Relaxed structures: InGaAl2P4

In InGaAl2P4, one Al atom in 10 (site 2 of 2) was replaced by Si, Ge or Cd. All runs used one cell of 40 atoms, in which the atoms and the lattice relaxed.

InGaAl2P4 (I-4), relaxed in r2SCAN:
{"group": "I-4", "cell": {"a": 5.573, "c": 11.15}, "sites": [["Al", "2b", 0, 0, 0.5], ["Al", "2c", 0, 0.5, 0.25], ["Ga", "2d", 0, 0.5, 0.75], ["In", "2a", 0, 0, 0], ["P", "8g", 0.2365, 0.7634, 0.6304]]}

InGaAl2P4 (I-4), relaxed in PBEsol:
{"group": "I-4", "cell": {"a": 5.558, "c": 11.124}, "sites": [["Al", "2b", 0, 0, 0.5], ["Al", "2c", 0, 0.5, 0.25], ["Ga", "2d", 0, 0.5, 0.75], ["In", "2a", 0, 0, 0], ["P", "8g", 0.2366, 0.7626, 0.6304]]}

InGaAl2P4 (I-4), relaxed in r2SCAN+rVV10:
{"group": "I-4", "cell": {"a": 5.56, "c": 11.123}, "sites": [["Al", "2b", 0, 0, 0.5], ["Al", "2c", 0, 0.5, 0.25], ["Ga", "2d", 0, 0.5, 0.75], ["In", "2a", 0, 0, 0], ["P", "8g", 0.2364, 0.7632, 0.6305]]}

Si substituting for Al (site 2 of 2) in InGaAl2P4 (I-4), 1 in 10, relaxed in r2SCAN:
{"group": "I-4", "cell": {"a": 12.46, "c": 11.093}, "sites": [["Al", "2a", 0, 0, 0], ["Al", "8g", 0.0975, 0.3001, 0.4981], ["Al", "8g", 0.0991, 0.8001, 0.7508], ["Ga", "2d", 0, 0.5, 0.75], ["Ga", "8g", 0.1015, 0.8002, 0.2523], ["In", "2b", 0, 0, 0.5], ["In", "8g", 0.1011, 0.3009, 0.0009], ["P", "8g", 0.0421, 0.6527, 0.6307], ["P", "8g", 0.0482, 0.1425, 0.871], ["P", "8g", 0.0526, 0.1576, 0.3687], ["P", "8g", 0.0563, 0.6427, 0.1352], ["P", "8g", 0.2408, 0.255, 0.6285], ["Si", "2c", 0, 0.5, 0.25]]}

Si substituting for Al (site 2 of 2) in InGaAl2P4 (I-4), 1 in 10, relaxed in PBEsol:
{"group": "I-4", "cell": {"a": 12.422, "c": 11.071}, "sites": [["Al", "2a", 0, 0, 0], ["Al", "8g", 0.0974, 0.3002, 0.498], ["Al", "8g", 0.0988, 0.8003, 0.7509], ["Ga", "2d", 0, 0.5, 0.75], ["Ga", "8g", 0.1017, 0.7999, 0.2525], ["In", "2b", 0, 0, 0.5], ["In", "8g", 0.1011, 0.301, 0.001], ["P", "8g", 0.0423, 0.6524, 0.6307], ["P", "8g", 0.0488, 0.1426, 0.871], ["P", "8g", 0.0523, 0.1574, 0.3686], ["P", "8g", 0.0561, 0.643, 0.1352], ["P", "8g", 0.241, 0.255, 0.6284], ["Si", "2c", 0, 0.5, 0.25]]}

Si substituting for Al (site 2 of 2) in InGaAl2P4 (I-4), 1 in 10, relaxed in r2SCAN+rVV10:
{"group": "I-4", "cell": {"a": 12.428, "c": 11.065}, "sites": [["Al", "2a", 0, 0, 0], ["Al", "8g", 0.0975, 0.3001, 0.4981], ["Al", "8g", 0.099, 0.8001, 0.7508], ["Ga", "2d", 0, 0.5, 0.75], ["Ga", "8g", 0.1016, 0.8001, 0.2523], ["In", "2b", 0, 0, 0.5], ["In", "8g", 0.1011, 0.3009, 0.001], ["P", "8g", 0.0421, 0.6526, 0.6307], ["P", "8g", 0.0484, 0.1425, 0.8709], ["P", "8g", 0.0525, 0.1577, 0.3686], ["P", "8g", 0.0563, 0.6428, 0.1353], ["P", "8g", 0.2408, 0.255, 0.6285], ["Si", "2c", 0, 0.5, 0.25]]}

Ge substituting for Al (site 2 of 2) in InGaAl2P4 (I-4), 1 in 10, relaxed in r2SCAN:
{"group": "I-4", "cell": {"a": 12.506, "c": 11.124}, "sites": [["Al", "2a", 0, 0, 0], ["Al", "8g", 0.0998, 0.2994, 0.5003], ["Al", "8g", 0.1006, 0.7994, 0.7501], ["Ga", "2d", 0, 0.5, 0.75], ["Ga", "8g", 0.0999, 0.8022, 0.2505], ["Ge", "2c", 0, 0.5, 0.25], ["In", "2b", 0, 0, 0.5], ["In", "8g", 0.1011, 0.2997, 0.9998], ["P", "8g", 0.042, 0.6524, 0.6303], ["P", "8g", 0.0459, 0.1424, 0.87], ["P", "8g", 0.0532, 0.158, 0.3696], ["P", "8g", 0.0589, 0.6506, 0.1291], ["P", "8g", 0.2413, 0.2523, 0.6307]]}

Ge substituting for Al (site 2 of 2) in InGaAl2P4 (I-4), 1 in 10, relaxed in PBEsol:
{"group": "I-4", "cell": {"a": 12.463, "c": 11.099}, "sites": [["Al", "2a", 0, 0, 0], ["Al", "8g", 0.0995, 0.2995, 0.5002], ["Al", "8g", 0.1003, 0.7995, 0.7502], ["Ga", "2d", 0, 0.5, 0.75], ["Ga", "8g", 0.1, 0.8018, 0.2509], ["Ge", "2c", 0, 0.5, 0.25], ["In", "2b", 0, 0, 0.5], ["In", "8g", 0.1012, 0.2998, 0.9997], ["P", "8g", 0.0421, 0.6521, 0.6304], ["P", "8g", 0.0467, 0.1425, 0.8701], ["P", "8g", 0.053, 0.1577, 0.3695], ["P", "8g", 0.0583, 0.6501, 0.1294], ["P", "8g", 0.2415, 0.2524, 0.6305]]}

Ge substituting for Al (site 2 of 2) in InGaAl2P4 (I-4), 1 in 10, relaxed in r2SCAN+rVV10:
{"group": "I-4", "cell": {"a": 12.474, "c": 11.09}, "sites": [["Al", "2a", 0, 0, 0], ["Al", "8g", 0.0996, 0.2995, 0.5002], ["Al", "8g", 0.1005, 0.7994, 0.7501], ["Ga", "2d", 0, 0.5, 0.75], ["Ga", "8g", 0.1, 0.8021, 0.2507], ["Ge", "2c", 0, 0.5, 0.25], ["In", "2b", 0, 0, 0.5], ["In", "8g", 0.1012, 0.2997, 0.9999], ["P", "8g", 0.042, 0.6523, 0.6303], ["P", "8g", 0.0461, 0.1425, 0.8701], ["P", "8g", 0.0532, 0.1579, 0.3695], ["P", "8g", 0.0588, 0.6504, 0.1294], ["P", "8g", 0.2412, 0.2524, 0.6307]]}

Cd substituting for Al (site 2 of 2) in InGaAl2P4 (I-4), 1 in 10, relaxed in r2SCAN:
{"group": "I-4", "cell": {"a": 12.524, "c": 11.152}, "sites": [["Al", "2a", 0, 0, 0], ["Al", "8g", 0.1018, 0.2991, 0.5018], ["Al", "8g", 0.1021, 0.7989, 0.7491], ["Cd", "2c", 0, 0.5, 0.25], ["Ga", "2d", 0, 0.5, 0.75], ["Ga", "8g", 0.0986, 0.8027, 0.2478], ["In", "2b", 0, 0, 0.5], ["In", "8g", 0.1001, 0.2988, 0.9991], ["P", "8g", 0.0419, 0.6522, 0.63], ["P", "8g", 0.0442, 0.1421, 0.8685], ["P", "8g", 0.0532, 0.1581, 0.3701], ["P", "8g", 0.0612, 0.6567, 0.1233], ["P", "8g", 0.2424, 0.2495, 0.6325]]}

Cd substituting for Al (site 2 of 2) in InGaAl2P4 (I-4), 1 in 10, relaxed in PBEsol:
{"group": "I-4", "cell": {"a": 12.481, "c": 11.126}, "sites": [["Al", "2a", 0, 0, 0], ["Al", "8g", 0.1018, 0.2993, 0.5018], ["Al", "8g", 0.1021, 0.7989, 0.7491], ["Cd", "2c", 0, 0.5, 0.25], ["Ga", "2d", 0, 0.5, 0.75], ["Ga", "8g", 0.0984, 0.8024, 0.2478], ["In", "2b", 0, 0, 0.5], ["In", "8g", 0.1, 0.2987, 0.9989], ["P", "8g", 0.0421, 0.6519, 0.6299], ["P", "8g", 0.0446, 0.1422, 0.8684], ["P", "8g", 0.0529, 0.158, 0.3702], ["P", "8g", 0.0605, 0.6558, 0.124], ["P", "8g", 0.2426, 0.2492, 0.6324]]}

Cd substituting for Al (site 2 of 2) in InGaAl2P4 (I-4), 1 in 10, relaxed in r2SCAN+rVV10:
{"group": "I-4", "cell": {"a": 12.492, "c": 11.124}, "sites": [["Al", "2a", 0, 0, 0], ["Al", "8g", 0.1017, 0.2991, 0.5018], ["Al", "8g", 0.1021, 0.7988, 0.7491], ["Cd", "2c", 0, 0.5, 0.25], ["Ga", "2d", 0, 0.5, 0.75], ["Ga", "8g", 0.0985, 0.8028, 0.2478], ["In", "2b", 0, 0, 0.5], ["In", "8g", 0.1002, 0.2988, 0.9991], ["P", "8g", 0.0419, 0.6521, 0.63], ["P", "8g", 0.0442, 0.1421, 0.8685], ["P", "8g", 0.0531, 0.1582, 0.3701], ["P", "8g", 0.0612, 0.6566, 0.1235], ["P", "8g", 0.2423, 0.2494, 0.6325]]}
